Crystal record: Mg3Pd4Al2 (P-3m1)

Mg3Pd4Al2 was built from Mg3Pd4In2 (P-3m1) by replacing In by Hg, then replacing Hg by Al.

Structure relaxed by r2SCAN in our DFT code. Relaxed separately: the machine-learned potential PET-MAD-S 1.6.

Computing times, on virtual CPUs of a shared Intel Xeon server
Method | k-points | One run
r2SCAN (our DFT code) | 8×8×4 | 71 s on 1 CPU
r2SCAN (VASP) | 8×8×4 | not given
revTPSS (VASP) | 8×8×4 | not given
r2SCAN-L (VASP) | 8×8×4 | not given
HSE06 (our DFT code) | 8×8×4 | 75 s on 6 CPUs
HSE12s+SOC (our DFT code) | 8×8×4 | 4.3 min on 16 CPUs
PET-MAD-S 1.6 | n/a | under 1 s on 1 CPU
One run is the wall time to compute the 9-atom cell from scratch, at fixed geometry with those k-points, plus any analysis of its bands, orbitals and charges, which differs between methods.

The density of states is a broadened average over interpolated bands, and can be 20% or more from the value at the Fermi level itself.

The crystal is trigonal (P-3m1). Its primitive cell in fractional coordinates:
a, b, c = 4.364, 4.364, 8.405 Å; α, β, γ = 90°, 90°, 120°
Mg 0 0 0
Mg 0.3333 0.6667 0.4258
Mg 0.6667 0.3333 0.5742
Pd 0 0 0.3211
Pd 0 0 0.6789
Pd 0.3333 0.6667 0.1086
Pd 0.6667 0.3333 0.8914
Al 0.3333 0.6667 0.7915
Al 0.6667 0.3333 0.2085

Method | Formation energy (eV/atom) | Volume per atom (Å³) | Bulk modulus (GPa) | Density of states at E_F (states/eV per atom)
r2SCAN | −0.734 | 15.40 | n/a | 0.34
PET-MAD-S 1.6 | −0.732 | 15.38 | 107 | n/a

It has no band gap in r2SCAN. It has none in HSE06 or HSE12s+SOC either.

At 0 K, PET-MAD-S 1.6 finds no imaginary vibration in a supercell of 36 atoms.